Relaxed structures: ZnTe

In ZnTe, a fraction x of the Te atoms was replaced by O. Every composition used one cell of 8 atoms with 4 of these sites, and the atoms and the lattice relaxed.

Zn4Te3O (P-43m), relaxed in PBE (GPAW):
{"group": "P-43m", "cell": {"a": 5.782}, "sites": [["O", "1b", 0.5, 0.5, 0.5], ["Te", "3d", 0, 0, 0.5], ["Zn", "4e", 0.2895, 0.2895, 0.2895]]}

Zn4TeO3 (P-43m), relaxed in PBE (GPAW):
{"group": "P-43m", "cell": {"a": 5.009}, "sites": [["O", "3c", 0, 0.5, 0.5], ["Te", "1a", 0, 0, 0], ["Zn", "4e", 0.2865, 0.2865, 0.7135]]}
